Relaxed structures: Hf2Mo3C5

Biaxial strain was applied to Hf2Mo3C5 in the (0001) plane. Positive strain is tensile. Indices refer to the conventional cell of the ordered crystal (R-3m). On the cubic axes of the simpler crystal in which Mo and Hf aren't told apart, (0001) is of the type {111}. The atoms and the rest of the lattice relaxed, so that the only stress is the imposed one.

Hf2Mo3C5 (R-3m), +1% biaxial strain in the (0001) plane, relaxed in PBEsol (VASP):
{"group": "R-3m", "cell": {"a": 3.15, "c": 38.382}, "sites": [["C", "3a", 0, 0, 0], ["C", "6c", 0, 0, 0.1987], ["C", "6c", 0, 0, 0.3975], ["Hf", "6c", 0, 0, 0.0994], ["Mo", "3b", 0, 0, 0.5], ["Mo", "6c", 0, 0, 0.3007]]}

Hf2Mo3C5 (R-3m), +2% biaxial strain in the (0001) plane, relaxed in PBEsol (VASP):
{"group": "R-3m", "cell": {"a": 3.181, "c": 37.75}, "sites": [["C", "3a", 0, 0, 0], ["C", "6c", 0, 0, 0.199], ["C", "6c", 0, 0, 0.397], ["Hf", "6c", 0, 0, 0.0995], ["Mo", "3b", 0, 0, 0.5], ["Mo", "6c", 0, 0, 0.3032]]}

Hf2Mo3C5 (R-3m), +3% biaxial strain in the (0001) plane, relaxed in PBEsol (VASP):
{"group": "R-3m", "cell": {"a": 3.212, "c": 37.416}, "sites": [["C", "3a", 0, 0, 0], ["C", "6c", 0, 0, 0.1991], ["C", "6c", 0, 0, 0.3969], ["Hf", "6c", 0, 0, 0.0995], ["Mo", "3b", 0, 0, 0.5], ["Mo", "6c", 0, 0, 0.304]]}

Hf2Mo3C5 (R-3m), +3% biaxial strain in the (0001) plane, other dimensions held, relaxed in PBEsol (VASP):
{"group": "R-3m", "cell": {"a": 3.212, "c": 38.7}, "sites": [["C", "3a", 0, 0, 0], ["C", "6c", 0, 0, 0.1991], ["C", "6c", 0, 0, 0.3969], ["Hf", "6c", 0, 0, 0.0995], ["Mo", "3b", 0, 0, 0.5], ["Mo", "6c", 0, 0, 0.3035]]}
